Relaxed structures: WSSe

Biaxial strain was applied to a sheet of WSSe in its plane. Positive strain is tensile. Only the atoms relaxed in the strained cells.

A sheet of WSSe, +3% biaxial strain in its plane, relaxed in PBEsol (VASP):
3
Lattice="3.3044 0 0 -1.6522 2.8617 0 0 0 16.2624" pbc="T T F"
S 0 1.908 6.543
W 1.652 0.954 8.043
Se 0 1.908 9.716
